Relaxed structures: VAlO3

Films of VAlO3 with (0001) faces were cut to different thicknesses. Each has the bulk's composition, and bare surfaces. The in-plane lattice was held at the bulk's, and all atoms relaxed.

VAlO3 (R-3), spin-polarized, relaxed in PBEsol (Quantum ESPRESSO):
{"group": "R-3", "cell": {"a": 4.842, "c": 13.637}, "sites": [["Al", "6c", 0, 0, 0.3496], ["O", "18f", 0.0097, 0.3123, 0.2542], ["V", "6c", 0, 0, 0.1519]]}

The (0001) surface of VAlO3 (R-3), 4.5 Å film, spin-polarized, relaxed in PBEsol (Quantum ESPRESSO):
10
Lattice="4.8423 0 0 -2.4211 4.1935 0 0 0 17.1389" pbc="T T F"
V 2.421 1.398 6.965
O -0.701 1.398 7.494
O 1.561 2.887 7.494
O -0.86 4.102 7.494
Al 0 0 8.569
Al 0 2.796 8.569
O 0.701 1.398 9.644
O -1.561 2.887 9.644
O 0.86 4.102 9.644
V 2.421 1.398 10.174

The (0001) surface of VAlO3 (R-3), 9.1 Å film, spin-polarized, relaxed in PBEsol (Quantum ESPRESSO):
20
Lattice="4.8423 0 0 -2.4211 4.1935 0 0 0 21.6835" pbc="T T F"
V 2.421 1.398 6.987
O -0.693 1.36 7.5
O 1.589 2.914 7.5
O -0.897 4.113 7.5
Al 0 2.796 8.409
Al 0 0 8.66
O 0.71 1.467 9.656
O -1.506 2.845 9.656
O 0.795 4.075 9.656
V 2.421 1.398 10.638
V 0 2.796 11.046
O 1.626 0.118 12.028
O 3.927 1.349 12.028
O 1.711 2.726 12.028
Al 0 0 13.024
Al 2.421 1.398 13.275
O 3.318 0.08 14.184
O 0.832 1.28 14.184
O 3.114 2.833 14.184
V 0 2.796 14.696

The (0001) surface of VAlO3 (R-3), 13.6 Å film, spin-polarized, relaxed in PBEsol (Quantum ESPRESSO):
30
Lattice="4.8423 0 0 -2.4211 4.1935 0 0 0 26.2281" pbc="T T F"
V 2.421 1.398 6.985
O -0.693 1.361 7.501
O 1.589 2.913 7.501
O -0.896 4.113 7.501
Al 0 2.796 8.41
Al 0 0 8.656
O 0.708 1.465 9.659
O -1.506 2.848 9.659
O 0.798 4.074 9.659
V 2.421 1.398 10.639
V 0 2.796 11.045
O 1.645 0.128 12.037
O 3.909 1.36 12.037
O 1.71 2.705 12.037
Al 0 0 12.888
Al 2.421 1.398 13.34
O 3.354 0.037 14.191
O 0.776 1.27 14.191
O 3.133 2.886 14.191
V 0 2.796 15.184
V 0 0 15.589
O -0.798 1.517 16.569
O 1.506 2.743 16.569
O -0.708 4.126 16.569
Al 2.421 1.398 17.572
Al 0 2.796 17.819
O 3.114 0.037 18.727
O 0.896 1.479 18.727
O 3.253 2.678 18.727
V 0 0 19.243

The (0001) surface of VAlO3 (R-3), 18.2 Å film, spin-polarized, relaxed in PBEsol (Quantum ESPRESSO):
40
Lattice="4.8423 0 0 -2.4211 4.1935 0 0 0 30.7728" pbc="T T F"
V 2.421 1.398 6.985
O -0.692 1.361 7.501
O 1.589 2.913 7.501
O -0.896 4.113 7.501
Al 0 2.796 8.409
Al 0 0 8.656
O 0.708 1.465 9.659
O -1.506 2.848 9.659
O 0.798 4.074 9.659
V 2.421 1.398 10.638
V 0 2.796 11.044
O 1.645 0.128 12.038
O 3.909 1.36 12.038
O 1.71 2.705 12.038
Al 0 0 12.889
Al 2.421 1.398 13.336
O 3.354 0.041 14.194
O 0.779 1.269 14.194
O 3.13 2.884 14.194
V 0 2.796 15.185
V 0 0 15.587
O -0.779 1.527 16.579
O 1.488 2.755 16.579
O -0.709 4.105 16.579
Al 2.421 1.398 17.437
Al 0 2.796 17.884
O 3.133 0.09 18.734
O 0.933 1.435 18.734
O 3.198 2.668 18.734
V 0 0 19.729
V 2.421 1.398 20.134
O -0.708 1.33 21.113
O 1.623 2.915 21.113
O -0.915 4.141 21.113
Al 0 2.796 22.117
Al 0 0 22.364
O 0.692 1.435 23.272
O -1.525 2.876 23.272
O 0.832 4.076 23.272
V 2.421 1.398 23.788
